Computed properties of Mo3Cu2 (I4/mmm)

Mo3Cu2 was derived from V3Cu2 (I4/mmm) by replacing V by Mo.

Method
r2SCAN: meta-GGA DFT (our DFT code), gave the structure
HSE06: hybrid DFT (our DFT code), relaxed for itself
PBEsol: plane-wave DFT (our DFT code), relaxed for itself
SevenNet-l3i5: machine-learned potential, relaxed for itself

Computing times, on virtual CPUs of a shared AMD EPYC server
Method | k-points | One run
r2SCAN (our DFT code) | 13×13×13 | 53 s on 1 CPU
PBEsol (our DFT code) | 13×13×13 | 40 s on 1 CPU
r2SCAN+SOC (our DFT code) | 13×13×13 | 80 s on 2 CPUs
mBEEF (VASP) | 13×13×13 | not given
HSE06 (our DFT code) | 11×11×11 | 28 s on 12 CPUs
HSE12s (our DFT code) | 11×11×11 | 38 s on 12 CPUs
SevenNet-l3i5 | n/a | under 1 s on 1 CPU
One run is the wall time to compute the 5-atom cell from scratch, at fixed geometry with those k-points, plus any analysis of its bands, orbitals and charges, which differs between methods.

HSE06 tends to make a metal's bands too wide and its moments too large, so a GGA is often nearer to measurement. The density of states is a broadened average over interpolated bands, and can be 20% or more from the value at the Fermi level itself.

Properties
Property | r2SCAN | HSE06 | PBEsol | SevenNet-l3i5
Formation energy (eV/atom) | 0.259 | 0.329 | 0.238 | 0.170
Volume per atom (Å³) | 14.14 | 14.12 | 13.90 | 14.64
Bulk modulus (GPa) | n/a | n/a | 227 | 217
Density of states at E_F (states/eV per atom) | 0.83 | 0.65 | 0.85 | n/a
Shear modulus (GPa) | n/a | n/a | 83 | 56
Debye temperature from elasticity (K) | n/a | n/a | 402 | 335
Highest phonon at Γ (cm⁻¹) | 243 | 261 | 243 | 218

It has no band gap in r2SCAN, and the states at the Fermi level are mainly Mo d. It has none in HSE06 or HSE12s either.

Stability
At 0 K, r2SCAN finds no imaginary vibration at the zone centre. In r2SCAN it is unstable against its elements.

Structure
data_Mo3Cu2
_symmetry_space_group_name_H-M 'I4/mmm'
_symmetry_Int_Tables_number 139
_cell_length_a 3.152
_cell_length_b 3.152
_cell_length_c 14.236
_cell_angle_alpha 90
_cell_angle_beta 90
_cell_angle_gamma 90
loop_
_atom_site_label
_atom_site_fract_x
_atom_site_fract_y
_atom_site_fract_z
Mo1 0 0 0
Mo2 0 0 0.3963
Cu1 0 0 0.2069